Hg3S2Se (P63mc)

Hg3S2Se was built from Zn3S2Se (P63mc; itself made from ZnS by substitution) by replacing Zn by Hg.

The geometry is from r2SCAN (our DFT code, 500 eV cutoff) under symmetry constraints. Values from PBEsol (our DFT code) follow a separate relaxation.

Computing times, on virtual CPUs of a shared AMD EPYC server
Method | k-points | One run
r2SCAN (our DFT code) | 7×7×1 | 56 s on 1 CPU
PBEsol (our DFT code) | 7×7×1 | 40 s on 1 CPU
r2SCAN+D3(BJ)-ATM (our DFT code) | 7×7×1 | 25 s on 1 CPU
HISS (our DFT code) | 4×4×1 | 53 s on 2 CPUs
HSE06 (our DFT code) | 4×4×1 | 64 s on 2 CPUs
One run is the wall time to compute the 12-atom cell from scratch, at fixed geometry with those k-points, plus any analysis of its bands, orbitals and charges, which differs between methods. Semilocal runs correct the energies, forces and stresses of HSE06 (our DFT code) for a coarse k-mesh, and a single run's time leaves them out.

The formation energy's elemental references include the S8 molecule. For the thermal conductivity, force constants were fitted to randomly displaced supercells, with k-meshes of their own, for the phonons' Boltzmann equation with three-phonon, four-phonon and isotope scattering. The crystal is perfect, ordered and at its 0 K volume, and conduction and scattering by electrons are left out. With PBEsol, half of about 90 measured crystals came within a fifth and nine in ten within a factor of 1.7, not counting the softest and most anharmonic, for which no value is given. Heat that tunnels between modes is added, by Wigner's formula. Where a gap was too narrow for Born charges, long-range dipole forces are left out, which in tests changed a value by up to about 10%. Where vibrations are sensitive to thermal motion, as here, PBEsol has typically come out a sixth too low. A random alloy can conduct several times less than an ordered one, and tens of times less if its masses differ widely.

The crystal is hexagonal (P63mc). Its primitive cell in POSCAR format:
Hg3S2Se
1.0
4.2501 0 0
-2.125 3.6807 0
0 0 20.8694
S Hg Se
4 6 2
Direct
0.3333 0.6667 0.1278
0.6667 0.3333 0.2901
0.6667 0.3333 0.6278
0.3333 0.6667 0.7901
0.3333 0.6667 0.005
0.6667 0.3333 0.1664
0.3333 0.6667 0.3285
0.6667 0.3333 0.505
0.3333 0.6667 0.6664
0.6667 0.3333 0.8285
0.3333 0.6667 0.4572
0.6667 0.3333 0.9572

At 0 K, r2SCAN finds no imaginary vibration at the zone centre.

Formation energy (eV/atom): r2SCAN gives −0.228, PBEsol gives −0.193
Volume per atom (Å³): r2SCAN gives 27.21, PBEsol gives 26.50
Mean lattice thermal conductivity at 300 K (W/(m K)): PBEsol gives 0.8

It has no band gap in r2SCAN. The hybrid HISS in our DFT code disagrees on the band gap, giving 0.45 eV. BEEF-vdW in the program VASP disagrees on the formation energy, giving −0.056 eV/atom.